Relaxed structures: BaN2

Films of BaN2 with (010) faces were cut to different thicknesses. Each has the bulk's composition, and bare surfaces. The in-plane lattice was held at the bulk's, and all atoms relaxed.

BaN2 (C2/c), relaxed in optB88-vdW (SIESTA):
{"group": "C2/c", "cell": {"a": 7.116, "b": 4.417, "c": 7.296, "beta": 104.79}, "sites": [["Ba", "4e", 0, 0.1986, 0.25], ["N", "8f", 0.2015, 0.3586, 0.9537]]}

The (010) surface of BaN2 (C2/c), 4.4 Å film, relaxed in optB88-vdW (SIESTA):
12
Lattice="7.2966 0.0077 0 -1.8232 6.8786 0 0 0 16.0961" pbc="T T F"
N 3.532 2.228 6.579
N 5.59 4.662 6.579
Ba 5.472 0.006 6.876
Ba 0.913 3.441 7.158
N 3.04 1.516 7.516
N -1.215 5.367 7.516
N 6.688 1.52 8.58
N 2.434 5.371 8.58
Ba 4.561 3.445 8.938
Ba 1.824 0.002 9.22
N -0.116 2.224 9.517
N 1.941 4.658 9.517

The (010) surface of BaN2 (C2/c), 6.5 Å film, relaxed in optB88-vdW (SIESTA):
18
Lattice="7.2966 0.0077 0 -1.8232 6.8786 0 0 0 18.2725" pbc="T T F"
N 3.508 2.199 6.52
N 5.613 4.692 6.52
Ba 5.472 0.006 6.814
N 2.984 1.464 7.373
N -1.159 5.418 7.373
Ba 0.913 3.441 7.556
N 6.585 1.361 8.629
N 2.537 5.529 8.629
Ba 4.561 3.445 9.008
Ba 1.824 0.002 9.264
N -0.199 2.086 9.643
N 2.025 4.796 9.643
Ba 5.472 0.006 10.717
N 3.401 1.983 10.9
N 5.721 4.907 10.9
Ba 0.913 3.441 11.458
N 2.877 1.248 11.752
N -1.052 5.634 11.752

The (010) surface of BaN2 (C2/c), 8.7 Å film, relaxed in optB88-vdW (SIESTA):
24
Lattice="7.2966 0.0077 0 -1.8232 6.8786 0 0 0 20.4489" pbc="T T F"
N 3.408 2.105 6.492
N 5.713 4.786 6.492
Ba 5.472 0.006 6.783
N 2.94 1.394 7.398
Ba 0.913 3.441 7.407
N -1.114 5.488 7.398
N 6.607 1.362 8.582
N 2.515 5.528 8.582
Ba 4.561 3.445 8.983
Ba 1.824 0.002 9.424
N -0.194 2.058 9.564
N 2.019 4.824 9.564
N 3.454 2.062 10.884
N 5.668 4.828 10.884
Ba 5.472 0.006 11.025
Ba 0.913 3.441 11.466
N 2.959 1.358 11.867
N -1.134 5.524 11.867
Ba 4.561 3.445 13.042
N 6.588 1.398 13.051
N 2.534 5.492 13.051
Ba 1.824 0.002 13.666
N -0.24 2.101 13.957
N 2.065 4.782 13.957
